Computed properties of HfZrTaN3 (P3m1)

HfZrTaN3 was modelled from HfTiNbN3 (P3m1; itself made from TiN by substitution) by replacing Nb by Ta, then replacing Ti by Zr.

VASP relaxed the cell in LDA, with PBE PAW potentials (N, Zr_sv, Hf_pv, Ta_pv), a 520 eV cutoff, Gaussian smearing of 0.1 eV. A copy was also relaxed with the machine-learned potential PET-OMat-S.

Computing times, on virtual CPUs of a shared server
Method | k-points | One run
LDA (VASP) | 15×15×5 | 2.1 min on 1 CPU
LAK (VASP) | 15×15×5 | 2.8 min on 4 CPUs
PET-OMat-S | n/a | under 1 s on 1 CPU
One run is the wall time to compute the 6-atom cell from scratch, at fixed geometry with those k-points, plus any analysis of its bands, orbitals and charges, which differs between methods.

The density of states is a broadened average over interpolated bands, and can be 20% or more from the value at the Fermi level itself.

Formation energy (eV/atom): LDA gives −1.917, PET-OMat-S gives −1.529
Volume per atom (Å³): LDA gives 10.99, PET-OMat-S gives 11.49
Bulk modulus (GPa): PET-OMat-S gives 269
Density of states at E_F (states/eV per atom): LDA gives 0.33

It has no band gap in LDA, and the states at the Fermi level are mainly Ta d, Zr d and Hf d.

At 0 K, PET-OMat-S finds it unstable, with imaginary vibration in a supercell of 24 atoms (down to 94i cm⁻¹).

The crystal is trigonal (P3m1). Its primitive cell in extended XYZ format, in Å:
6
Lattice="3.1457 0 0 -1.5728 2.7242 0 0 0 7.697" pbc="T T T"
N 0 1.816 1.369
N 0 0 3.817
N 1.573 0.908 6.361
Zr 0 0 0.029
Ta 1.573 0.908 2.568
Hf 0 1.816 5.097